Crystal record: Cs4CaF5 (I4/m)

The starting structure is a calculated one from the Alexandria database (agm003659396).

We optimised the atoms and lattice with plane-wave r2SCAN in our DFT code, keeping the symmetry. For comparison we relaxed it with PBEsol (our DFT code) and the machine-learned potential SevenNet-l3i5.

Computing times, on virtual CPUs of a shared AMD EPYC server
Method | k-points | One run
r2SCAN (our DFT code) | 7×7×7 | 85 s on 1 CPU
r2SCAN (VASP) | 7×7×7 | not given
PBEsol (our DFT code) | 7×7×7 | 49 s on 1 CPU
r2SCAN+SOC (our DFT code) | 7×7×7 | 1.7 min on 2 CPUs
HSE06 (our DFT code) | 7×7×7 | 66 s on 12 CPUs
HSEsol (our DFT code) | 7×7×7 | 59 s on 12 CPUs
SevenNet-l3i5 | n/a | under 1 s on 1 CPU
One run is the wall time to compute the 10-atom cell from scratch, at fixed geometry with those k-points, plus any analysis of its bands, orbitals and charges, which differs between methods.

The density of states is a broadened average over interpolated bands, and can be 20% or more from the value at the Fermi level itself.

The crystal is tetragonal, I4/m (No. 87), with a = 11.308 Å, c = 4.504 Å. Its sites are F 2b (0, 0, 1/2), 8h (0.1757, 0.0962, 0); Ca 2a (0, 0, 0); Cs 8h (0.4095, 0.2420, 0).

Property | r2SCAN | PBEsol | SevenNet-l3i5
Formation energy (eV/atom) | −2.976 | −2.773 | −2.847
Volume per atom (Å³) | 28.79 | 28.06 | 29.67
Bulk modulus (GPa) | n/a | 15 | 15
Density of states at E_F (states/eV per atom) | 0.15 | 0.15 | n/a
Shear modulus (GPa) | n/a | 8 | 6
Debye temperature from elasticity (K) | n/a | 157 | 137
Highest phonon at Γ (cm⁻¹) | n/a | 374 | 325

It has no band gap in r2SCAN. It has none in HSE06 or HSEsol either.

At 0 K, PBEsol finds no imaginary vibration at the zone centre, though SevenNet-l3i5 finds a vibration that is very soft or unstable.